Relaxed structures: Co2Pt2NiAl

The outermost plane of Al on both faces of a (110) film of Co2Pt2NiAl was replaced by B, Ti or Cu. The film has 24 atoms in its cell. They relaxed, at the in-plane lattice that an earlier step gave it.

A (110) film of Co2Pt2NiAl, about 8 Å thick, spin-polarized, relaxed in PBEsol:
24
Lattice="10.2521 0 0 0 3.8056 0 0 0 18.7081" pbc="T T F"
Al 5.163 0 6.287
Pt 1.85 0 6.544
Pt 8.412 0 6.519
Co 3.618 1.903 6.607
Ni 6.615 1.903 6.598
Co 10.245 1.903 6.662
Co 3.612 0 8.342
Co 10.232 0 8.291
Ni 6.612 0 8.379
Pt 1.822 1.903 8.417
Al 5.137 1.903 8.409
Pt 8.448 1.903 8.411
Pt 1.822 0 10.291
Al 5.137 0 10.299
Pt 8.448 0 10.297
Ni 6.612 1.903 10.329
Co 3.612 1.903 10.366
Co 10.232 1.903 10.418
Co 10.245 0 12.046
Co 3.618 0 12.101
Ni 6.615 0 12.11
Pt 1.85 1.903 12.165
Pt 8.412 1.903 12.189
Al 5.163 1.903 12.421

A (110) film of Co2Pt2NiAl, about 8 Å thick, spin-polarized, relaxed in r2SCAN:
24
Lattice="10.2521 0 0 0 3.8056 0 0 0 18.7081" pbc="T T F"
Al 5.246 0 6.246
Pt 1.816 0 6.467
Pt 8.396 0 6.471
Co 3.592 1.903 6.474
Ni 6.631 1.903 6.54
Co 10.238 1.903 6.555
Co 3.607 0 8.32
Ni 6.589 0 8.347
Co 10.223 0 8.332
Pt 1.821 1.903 8.391
Al 5.181 1.903 8.378
Pt 8.424 1.903 8.394
Pt 1.821 0 10.317
Al 5.181 0 10.33
Pt 8.424 0 10.314
Co 3.607 1.903 10.388
Ni 6.589 1.903 10.361
Co 10.223 1.903 10.376
Co 3.592 0 12.234
Ni 6.631 0 12.168
Co 10.238 0 12.153
Pt 1.816 1.903 12.241
Pt 8.396 1.903 12.237
Al 5.246 1.903 12.463

A (110) film of Co2Pt2NiAl, about 8 Å thick, with B for the outermost Al, spin-polarized, relaxed in PBEsol:
24
Lattice="10.2521 0 0 0 3.8056 0 0 0 19.1341" pbc="T T F"
Ni 6.326 1.903 6.721
Pt 1.757 0 6.794
Pt 8.527 0 6.75
Co 3.815 1.903 6.787
B 5.15 0 6.944
Co 10.249 1.903 6.999
Co 3.741 0 8.353
Ni 6.539 0 8.374
Co 10.22 0 8.643
Pt 1.955 1.903 8.629
Pt 8.315 1.903 8.618
Al 5.171 1.903 8.702
Al 5.171 0 10.432
Pt 1.955 0 10.505
Pt 8.315 0 10.516
Co 10.22 1.903 10.491
Co 3.741 1.903 10.781
Ni 6.539 1.903 10.76
Co 10.249 0 12.135
B 5.15 1.903 12.19
Co 3.815 0 12.348
Pt 1.757 1.903 12.34
Ni 6.326 0 12.414
Pt 8.527 1.903 12.384

A (110) film of Co2Pt2NiAl, about 8 Å thick, with B for the outermost Al, spin-polarized, relaxed in r2SCAN (doubtful: this method may have relaxed the cell to another structure than the given one):
24
Lattice="10.2521 0 0 0 3.8056 0 0 0 19.1341" pbc="T T F"
Co 3.927 1.903 6.502
Pt 1.576 0 6.69
B 5.443 0 6.809
Pt 8.388 0 6.769
Ni 6.388 1.903 6.777
Co 10.18 1.903 6.891
Co 3.767 0 7.89
Ni 6.427 0 8.538
Pt 2.116 1.903 8.575
Pt 8.312 1.903 8.637
Co 0.033 0 8.714
Al 4.956 1.903 8.69
Al 4.956 0 10.444
Co 0.033 1.903 10.42
Pt 8.312 0 10.498
Pt 2.116 0 10.559
Ni 6.427 1.903 10.596
Co 3.767 1.903 11.244
Co 10.18 0 12.243
B 5.443 1.903 12.325
Ni 6.388 0 12.357
Pt 1.576 1.903 12.445
Pt 8.388 1.903 12.365
Co 3.927 0 12.632

A (110) film of Co2Pt2NiAl, about 8 Å thick, with Ti for the outermost Al, spin-polarized, relaxed in PBEsol:
24
Lattice="10.2521 0 0 0 3.8056 0 0 0 19.1341" pbc="T T F"
Ti 5.019 0 6.458
Pt 1.888 0 6.746
Pt 8.419 0 6.718
Ni 6.637 1.903 6.807
Co -0.001 1.903 6.878
Co 3.623 1.903 6.877
Co 3.67 0 8.548
Ni 6.595 0 8.523
Co 10.241 0 8.509
Pt 1.806 1.903 8.635
Al 5.166 1.903 8.629
Pt 8.448 1.903 8.625
Pt 1.806 0 10.499
Al 5.166 0 10.505
Pt 8.448 0 10.509
Co 3.67 1.903 10.586
Ni 6.595 1.903 10.611
Co 10.241 1.903 10.626
Co -0.001 0 12.256
Co 3.623 0 12.257
Ni 6.637 0 12.327
Pt 1.888 1.903 12.389
Pt 8.419 1.903 12.417
Ti 5.019 1.903 12.676

A (110) film of Co2Pt2NiAl, about 8 Å thick, with Ti for the outermost Al, spin-polarized, relaxed in r2SCAN (doubtful):
24
Lattice="10.2521 0 0 0 3.8056 0 0 0 19.1341" pbc="T T F"
Ti 5.258 0 6.401
Pt 1.819 0 6.657
Pt 8.402 0 6.669
Co 3.545 1.903 6.721
Co 10.242 1.903 6.747
Ni 6.652 1.903 6.781
Co 3.658 0 8.392
Ni 6.551 0 8.532
Co 10.228 0 8.567
Pt 1.843 1.903 8.609
Al 5.14 1.903 8.607
Pt 8.427 1.903 8.61
Pt 1.843 0 10.525
Al 5.14 0 10.527
Pt 8.427 0 10.524
Ni 6.551 1.903 10.602
Co 10.228 1.903 10.567
Co 3.658 1.903 10.742
Co 3.545 0 12.413
Ni 6.652 0 12.353
Co 10.242 0 12.387
Pt 1.819 1.903 12.477
Pt 8.402 1.903 12.465
Ti 5.258 1.903 12.734

A (110) film of Co2Pt2NiAl, about 8 Å thick, with Cu for the outermost Al, spin-polarized, relaxed in PBEsol:
24
Lattice="10.2521 0 0 0 3.8056 0 0 0 19.1341" pbc="T T F"
Cu 5.15 0 6.684
Pt 8.421 0 6.737
Pt 1.829 0 6.769
Co 3.554 1.903 6.799
Ni 6.697 1.903 6.814
Co 10.236 1.903 6.854
Co 10.232 0 8.512
Co 3.584 0 8.585
Ni 6.643 0 8.618
Pt 1.798 1.903 8.635
Al 5.151 1.903 8.579
Pt 8.468 1.903 8.631
Pt 1.798 0 10.499
Pt 8.468 0 10.503
Co 3.584 1.903 10.549
Ni 6.643 1.903 10.516
Al 5.151 0 10.556
Co 10.232 1.903 10.622
Co 3.554 0 12.336
Ni 6.697 0 12.32
Co 10.236 0 12.28
Pt 1.829 1.903 12.365
Pt 8.421 1.903 12.397
Cu 5.15 1.903 12.45

A (110) film of Co2Pt2NiAl, about 8 Å thick, with Cu for the outermost Al, spin-polarized, relaxed in r2SCAN:
24
Lattice="10.2521 0 0 0 3.8056 0 0 0 19.1341" pbc="T T F"
Cu 5.18 0 6.638
Pt 1.801 0 6.67
Pt 8.411 0 6.674
Co 3.566 1.903 6.712
Co 10.229 1.903 6.749
Ni 6.685 1.903 6.777
Co 10.234 0 8.549
Co 3.568 0 8.566
Ni 6.643 0 8.599
Pt 1.801 1.903 8.6
Al 5.189 1.903 8.573
Pt 8.455 1.903 8.606
Pt 1.801 0 10.535
Pt 8.455 0 10.528
Ni 6.643 1.903 10.535
Al 5.189 0 10.561
Co 3.568 1.903 10.568
Co 10.234 1.903 10.585
Co 3.566 0 12.422
Ni 6.685 0 12.357
Co 10.229 0 12.385
Pt 1.801 1.903 12.465
Cu 5.18 1.903 12.496
Pt 8.411 1.903 12.46
